Mg2CdSc6Ga3 (Cmmm)

Mg2CdSc6Ga3 was modelled from MgSc2Zn (P4/mmm) by replacing 33.3% of the Mg by Cd in an ordered pattern, then replacing Zn by Ga.

r2SCAN: meta-GGA DFT, gave the structure
HSE06: hybrid DFT, relaxed for itself
PBEsol: plane-wave DFT, relaxed for itself
PET-OMat-S: machine-learned potential, relaxed for itself

Computing times, on virtual CPUs of a shared Intel Xeon server
Method | k-points | One run
r2SCAN | 7×5×7 | 2.8 min on 2 CPUs
PBEsol | 7×5×7 | 2.6 min on 1 CPU
r2SCAN+SOC | 7×5×7 | 3.6 min on 4 CPUs
HSE06 | 7×5×7 | 1.9 min on 12 CPUs
PET-OMat-S | n/a | under 1 s on 1 CPU
One run is the wall time to compute the 12-atom cell from scratch, at fixed geometry with those k-points, plus any analysis of its bands, orbitals and charges, which differs between methods.

HSE06 tends to make a metal's bands too wide and its moments too large, so a GGA is often nearer to measurement. The density of states is a broadened average over interpolated bands, and can be 20% or more from the value at the Fermi level itself.

The crystal is orthorhombic (Cmmm). Its primitive cell in POSCAR format:
Mg2CdSc6Ga3
1.0
-3.4326 -3.4326 0
0 0 -6.9451
6.8652 -3.4327 0
Cd Mg Sc Ga
1 2 6 3
Direct
0.5 0 0
0.8311 0 0.6622
0.1689 0 0.3378
0 0.7319 0
0.334 0.7324 0.668
0.666 0.7324 0.332
0 0.2681 0
0.334 0.2676 0.668
0.666 0.2676 0.332
0.5 0.5 0
0.8329 0.5 0.6658
0.1671 0.5 0.3342

At 0 K, r2SCAN finds no imaginary vibration at the zone centre.

Property | r2SCAN | HSE06 | PBEsol | PET-OMat-S
Formation energy (eV/atom) | −0.430 | −0.419 | −0.410 | −0.376
Volume per atom (Å³) | 20.46 | 20.53 | 19.89 | 20.74
Bulk modulus (GPa) | n/a | n/a | n/a | 62
Density of states within 0.4 eV of E_F (states/eV per atom) | 0.66 | 0.49 | 0.74 | n/a
Highest phonon at Γ (cm⁻¹) | 284 | n/a | 281 | 265

It has no band gap in r2SCAN, and the states at the Fermi level are mainly Sc d. It has none in HSE06 either.